Crystal record: Cd2Ti2SnO8 (C2/m)

Cd2Ti2SnO8 was built from Ca2Ti2SnO8 (C2/m) by replacing Ca by Cd.

We optimised the atoms and lattice with plane-wave HSE06 in our DFT code, keeping the symmetry. For comparison we relaxed it with r2SCAN (our DFT code) and the machine-learned potential SevenNet-0.

Computing times, on virtual CPUs of a shared AMD EPYC server
Method | k-points | One run
HSE06 (our DFT code) | 5×5×5 | 81 s on 4 CPUs
r2SCAN (our DFT code) | 5×5×5 | 58 s on 1 CPU
r2SCAN+rVV10 (our DFT code) | 5×5×5 | 34 s on 1 CPU
LC-ωPBE (our DFT code) | 3×3×3 | 74 s on 1 CPU
HSE06+BSE (VASP) | 5×5×5 | not given
SevenNet-0 | n/a | under 1 s on 1 CPU
One run is the wall time to compute the 13-atom cell from scratch, at fixed geometry with those k-points, plus any analysis of its bands, orbitals and charges, which differs between methods. Semilocal runs correct the energies, forces and stresses of LC-ωPBE (our DFT code) for a coarse k-mesh, and a single run's time leaves them out. The time of a method with +BSE in its name includes its semilocal bands and screening, but not the run whose gap it borrows.

The crystal is monoclinic (C2/m). Its primitive cell in fractional coordinates:
a, b, c = 6.347, 6.347, 5.233 Å; α, β, γ = 109.91°, 109.91°, 57.17°
O 0.1013 0.1013 0.9237
O 0.8987 0.8987 0.0763
O 0.3997 0.3997 0.0528
O 0.6003 0.6003 0.9472
O 0.8794 0.335 0.3899
O 0.1206 0.665 0.6101
O 0.665 0.1206 0.6101
O 0.335 0.8794 0.3899
Cd 0.28 0.28 0.3339
Cd 0.72 0.72 0.6661
Ti 0.73 0.27 0
Ti 0.27 0.73 0
Sn 0 0 0.5

Property | HSE06 | r2SCAN | SevenNet-0
Band gap (eV) | 4.18 | 3.03 | n/a
Formation energy (eV/atom) | −2.207 | −2.353 | −2.150
Volume per atom (Å³) | 12.56 | 12.58 | 13.05
Harmonic-mean electron mass (m_e) | n/a | 0.635 | n/a
Harmonic-mean hole mass (m_e) | n/a | 1.43 | n/a
Highest TO phonon at Γ (cm⁻¹) | n/a | n/a | 642

In HSE06 the gap is indirect. LC-ωPBE typically makes a semiconductor's gap 4.5 eV too wide. The hybrid LC-ωPBE in our DFT code disagrees on the band gap, giving 9.76 eV. PBEsol in our DFT code disagrees on the harmonic-mean electron mass, giving 0.439 m_e. Excitons were added by the Bethe-Salpeter equation (HSE06+BSE, in VASP), on r2SCAN bands moved rigidly to the gap of HSE06. In tests, such excitons' binding energies lay 10 to 90% above those of published calculations. The ions are held still. In a polar crystal their screening weakens the real binding, at times severalfold if it is well under 1 eV. The equation's k-mesh and limited bands can put its refractive index 5% off, or 10% near the absorption edge. HSE06's gap is often 1 to 3 eV too narrow in a wide-gap crystal, and about 1 eV in a thin film, which puts the excitons too low by as much, and an index up to 15% too high. In HSE06+BSE, the lowest direct exciton's binding energy is 0.98 eV, the lowest bright exciton's energy is 3.70 eV and the mean refractive index at 589 nm is 2.20. The binding energy counts from the smallest direct gap, and that exciton is dark or weak.

At 0 K, PBEsol in our DFT code finds it unstable against strain.